Relaxed structures: Pb3SnS4

Biaxial strain was applied to Pb3SnS4 in the (001) plane. Positive strain is tensile. Indices refer to the conventional cell of the ordered crystal (Amm2). The atoms and the rest of the lattice relaxed, so that the only stress is the imposed one.

Pb3SnS4 (Amm2), relaxed in rVV10 (our DFT code):
{"group": "Amm2", "cell": {"a": 8.579, "b": 4.175, "c": 11.863}, "sites": [["Pb", "2a", 0, 0, 0.8694], ["Pb", "4c", 0.2524, 0, 0.1256], ["S", "2a", 0, 0, 0.6391], ["S", "2b", 0.5, 0, 0.6521], ["S", "4c", 0.2556, 0, 0.3587], ["Sn", "2b", 0.5, 0, 0.871]]}

Pb3SnS4 (Amm2), relaxed in optB86b-vdW (VASP):
{"group": "Amm2", "cell": {"a": 8.454, "b": 4.107, "c": 11.608}, "sites": [["Pb", "2a", 0, 0, 0.8707], ["Pb", "4c", 0.2531, 0, 0.1232], ["S", "2a", 0, 0, 0.6374], ["S", "2b", 0.5, 0, 0.652], ["S", "4c", 0.2565, 0, 0.36], ["Sn", "2b", 0.5, 0, 0.8735]]}

Pb3SnS4 (Amm2), relaxed in LDA (SIESTA):
{"group": "Amm2", "cell": {"a": 8.393, "b": 4.051, "c": 11.375}, "sites": [["Pb", "2a", 0, 0, 0.8721], ["Pb", "4c", 0.2531, 0, 0.1211], ["S", "2a", 0, 0, 0.6346], ["S", "2b", 0.5, 0, 0.6497], ["S", "4c", 0.257, 0, 0.3629], ["Sn", "2b", 0.5, 0, 0.8757]]}

Pb3SnS4 (Amm2), -0.8% biaxial strain in the (001) plane, relaxed in r2SCAN+rVV10 (our DFT code):
{"group": "Amm2", "cell": {"a": 8.338, "b": 4.08, "c": 11.748}, "sites": [["Pb", "2a", 0, 0, 0.8701], ["Pb", "4c", 0.2536, 0, 0.1232], ["S", "2a", 0, 0, 0.6425], ["S", "2b", 0.5, 0, 0.6574], ["S", "4c", 0.2573, 0, 0.3551], ["Sn", "2b", 0.5, 0, 0.8735]]}

Pb3SnS4 (Amm2), -0.8% biaxial strain in the (001) plane, relaxed in rVV10 (our DFT code):
{"group": "Amm2", "cell": {"a": 8.51, "b": 4.142, "c": 11.911}, "sites": [["Pb", "2a", 0, 0, 0.8696], ["Pb", "4c", 0.2526, 0, 0.1248], ["S", "2a", 0, 0, 0.6398], ["S", "2b", 0.5, 0, 0.6536], ["S", "4c", 0.2558, 0, 0.3577], ["Sn", "2b", 0.5, 0, 0.8719]]}

Pb3SnS4 (Amm2), -0.8% biaxial strain in the (001) plane, relaxed in optB86b-vdW (VASP):
{"group": "Amm2", "cell": {"a": 8.387, "b": 4.074, "c": 11.652}, "sites": [["Pb", "2a", 0, 0, 0.8709], ["Pb", "4c", 0.2533, 0, 0.1223], ["S", "2a", 0, 0, 0.6382], ["S", "2b", 0.5, 0, 0.6537], ["S", "4c", 0.2568, 0, 0.359], ["Sn", "2b", 0.5, 0, 0.8745]]}

Pb3SnS4 (Amm2), +0.8% biaxial strain in the (001) plane, relaxed in r2SCAN+rVV10 (our DFT code):
{"group": "Amm2", "cell": {"a": 8.472, "b": 4.146, "c": 11.661}, "sites": [["Pb", "2a", 0, 0, 0.8695], ["Pb", "4c", 0.2532, 0, 0.1249], ["S", "2a", 0, 0, 0.6409], ["S", "2b", 0.5, 0, 0.6544], ["S", "4c", 0.2569, 0, 0.3569], ["Sn", "2b", 0.5, 0, 0.8716]]}

Pb3SnS4 (Amm2), +0.8% biaxial strain in the (001) plane, relaxed in rVV10 (our DFT code):
{"group": "Amm2", "cell": {"a": 8.648, "b": 4.208, "c": 11.818}, "sites": [["Pb", "2a", 0, 0, 0.8692], ["Pb", "4c", 0.2523, 0, 0.1263], ["S", "2a", 0, 0, 0.6384], ["S", "2b", 0.5, 0, 0.6507], ["S", "4c", 0.2554, 0, 0.3595], ["Sn", "2b", 0.5, 0, 0.8702]]}

Pb3SnS4 (Amm2), +0.8% biaxial strain in the (001) plane, relaxed in optB86b-vdW (VASP):
{"group": "Amm2", "cell": {"a": 8.522, "b": 4.139, "c": 11.565}, "sites": [["Pb", "2a", 0, 0, 0.8704], ["Pb", "4c", 0.253, 0, 0.124], ["S", "2a", 0, 0, 0.6366], ["S", "2b", 0.5, 0, 0.6505], ["S", "4c", 0.2562, 0, 0.3609], ["Sn", "2b", 0.5, 0, 0.8726]]}

Pb3SnS4 (Amm2), +1.6% biaxial strain in the (001) plane, relaxed in r2SCAN+rVV10 (our DFT code):
{"group": "Amm2", "cell": {"a": 8.54, "b": 4.179, "c": 11.622}, "sites": [["Pb", "2a", 0, 0, 0.8692], ["Pb", "4c", 0.2531, 0, 0.1256], ["S", "2a", 0, 0, 0.6403], ["S", "2b", 0.5, 0, 0.6532], ["S", "4c", 0.2567, 0, 0.3576], ["Sn", "2b", 0.5, 0, 0.8708]]}

Pb3SnS4 (Amm2), +1.6% biaxial strain in the (001) plane, relaxed in rVV10 (our DFT code):
{"group": "Amm2", "cell": {"a": 8.716, "b": 4.242, "c": 11.775}, "sites": [["Pb", "2a", 0, 0, 0.869], ["Pb", "4c", 0.2521, 0, 0.1269], ["S", "2a", 0, 0, 0.6379], ["S", "2b", 0.5, 0, 0.6496], ["S", "4c", 0.2552, 0, 0.3602], ["Sn", "2b", 0.5, 0, 0.8694]]}

Pb3SnS4 (Amm2), +1.6% biaxial strain in the (001) plane, relaxed in optB86b-vdW (VASP):
{"group": "Amm2", "cell": {"a": 8.589, "b": 4.172, "c": 11.527}, "sites": [["Pb", "2a", 0, 0, 0.8702], ["Pb", "4c", 0.2529, 0, 0.1247], ["S", "2a", 0, 0, 0.636], ["S", "2b", 0.5, 0, 0.6493], ["S", "4c", 0.256, 0, 0.3616], ["Sn", "2b", 0.5, 0, 0.8718]]}

Pb3SnS4 (Amm2), +1.6% biaxial strain in the (001) plane, relaxed in LDA (SIESTA):
{"group": "Amm2", "cell": {"a": 8.529, "b": 4.117, "c": 11.285}, "sites": [["Pb", "2a", 0, 0, 0.8719], ["Pb", "4c", 0.2529, 0, 0.1225], ["S", "2a", 0, 0, 0.6331], ["S", "2b", 0.5, 0, 0.6466], ["S", "4c", 0.2567, 0, 0.3647], ["Sn", "2b", 0.5, 0, 0.874]]}

Pb3SnS4 (Amm2), +1.6% biaxial strain in the (001) plane, other dimensions held, relaxed in r2SCAN+rVV10 (our DFT code):
{"group": "Amm2", "cell": {"a": 8.54, "b": 4.179, "c": 11.702}, "sites": [["Pb", "2a", 0, 0, 0.8687], ["Pb", "4c", 0.253, 0, 0.1263], ["S", "2a", 0, 0, 0.6411], ["S", "2b", 0.5, 0, 0.6539], ["S", "4c", 0.2566, 0, 0.3567], ["Sn", "2b", 0.5, 0, 0.8703]]}

Pb3SnS4 (Amm2), +1.6% biaxial strain in the (001) plane, other dimensions held, relaxed in rVV10 (our DFT code):
{"group": "Amm2", "cell": {"a": 8.716, "b": 4.242, "c": 11.863}, "sites": [["Pb", "2a", 0, 0, 0.8684], ["Pb", "4c", 0.2522, 0, 0.1275], ["S", "2a", 0, 0, 0.6386], ["S", "2b", 0.5, 0, 0.6504], ["S", "4c", 0.2552, 0, 0.3593], ["Sn", "2b", 0.5, 0, 0.8689]]}

Pb3SnS4 (Amm2), +1.6% biaxial strain in the (001) plane, other dimensions held, relaxed in optB86b-vdW (VASP):
{"group": "Amm2", "cell": {"a": 8.589, "b": 4.172, "c": 11.606}, "sites": [["Pb", "2a", 0, 0, 0.8697], ["Pb", "4c", 0.2528, 0, 0.1253], ["S", "2a", 0, 0, 0.6369], ["S", "2b", 0.5, 0, 0.65], ["S", "4c", 0.256, 0, 0.3607], ["Sn", "2b", 0.5, 0, 0.8713]]}
